Relaxed structures: ScIn3O6

One point defect at a time was put into ScIn3O6: In vacancy (site 1 of 3); Sc-on-In antisite (site 2 of 3); Sc interstitial. The perfect cell has 30 atoms. Its lattice was held, and the atoms relaxed.

A neutral In vacancy (site 1 of 3) in ScIn3O6 (R3), 30-atom cell, spin-polarized, relaxed in PBE (GPAW):
29
Lattice="-2.7544 -4.7707 0 5.5088 0 0 0 0 14.6737" pbc="T T T"
Sc 0 -3.18 0.224
O 3.794 -2.726 1.213
O 1.251 -1.923 1.213
O 3.218 -0.122 1.213
In 2.754 -1.59 2.788
O 1.981 -3.247 3.888
O 4.576 -1.432 3.888
O 1.706 -0.092 3.888
In 0 -3.18 4.601
Sc 0 0 5.099
O 0.9 -4.591 6.168
O -1.672 -3.255 6.168
O 0.771 -1.695 6.168
In 2.754 -1.59 6.945
In 0 -3.18 7.691
O 1.927 -2.971 8.59
O 4.364 -1.616 8.59
O 1.972 -0.183 8.59
In 0 0 9.381
Sc 2.754 -1.59 10.071
O 3.537 -3.3 10.966
O 0.882 -1.413 10.966
O 3.844 -0.057 10.966
In 0 -3.18 11.79
In 0 0 12.505
O -0.828 -4.573 13.402
O 1.62 -3.201 13.402
O -0.792 -1.767 13.402
In 2.754 -1.59 14.253

A neutral Sc-on-In antisite (site 2 of 3) in ScIn3O6 (R3), 30-atom cell, relaxed in PBE (GPAW):
30
Lattice="-2.7544 -4.7707 0 5.5088 0 0 0 0 14.6737" pbc="T T T"
Sc 0 -3.18 0.298
O 3.641 -3.007 1.216
O 1.084 -1.65 1.216
O 3.538 -0.114 1.216
In 0 0 2.087
In 2.754 -1.59 2.782
O 1.966 -3.362 3.706
O 4.683 -1.387 3.706
O 1.614 -0.021 3.706
In 0 -3.18 4.557
Sc 0 0 5.223
O 0.881 -4.596 6.132
O -1.666 -3.236 6.132
O 0.785 -1.71 6.132
In 2.754 -1.59 6.994
In 0 -3.18 7.71
O 1.965 -3.038 8.606
O 4.403 -1.55 8.606
O 1.895 -0.183 8.606
Sc 0 0 9.466
Sc 2.754 -1.59 10.077
O 3.538 -3.319 10.957
O 0.866 -1.404 10.957
O 3.86 -0.048 10.957
In 0 -3.18 11.831
In 0 0 12.547
O -0.822 -4.57 13.456
O 1.614 -3.198 13.456
O -0.792 -1.774 13.456
In 2.754 -1.59 14.314

A neutral Sc interstitial in ScIn3O6 (R3), 30-atom cell, relaxed in PBE (GPAW):
31
Lattice="-2.7544 -4.7707 0 5.5088 0 0 0 0 14.6737" pbc="T T T"
Sc 0 -3.18 0.205
In 2.754 -1.59 0.291
O 0.759 -4.737 1.408
O -1.728 -3.06 1.408
O 0.968 -1.745 1.408
In 0 0 2.157
In 2.754 -1.59 3.122
O 1.986 -3.398 3.77
O 4.704 -1.351 3.77
O 1.573 -0.021 3.77
In 0 -3.18 4.451
Sc 0 0 5.274
O 0.867 -4.571 6.046
O -1.638 -3.236 6.046
O 0.771 -1.735 6.046
In 2.754 -1.59 6.712
In 0 -3.18 7.572
O 1.966 -3.048 8.406
O 4.411 -1.545 8.406
O 1.886 -0.178 8.406
In 0 0 9.442
Sc 2.754 -1.59 9.606
O 2.941 -3.18 11.028
O 1.284 -0.957 11.028
O 4.038 -0.633 11.028
In 0 -3.18 11.108
Sc 2.754 -1.59 12.307
In 0 0 12.69
O 1.771 -3.033 13.576
O 4.496 -1.72 13.576
O 1.996 -0.017 13.576
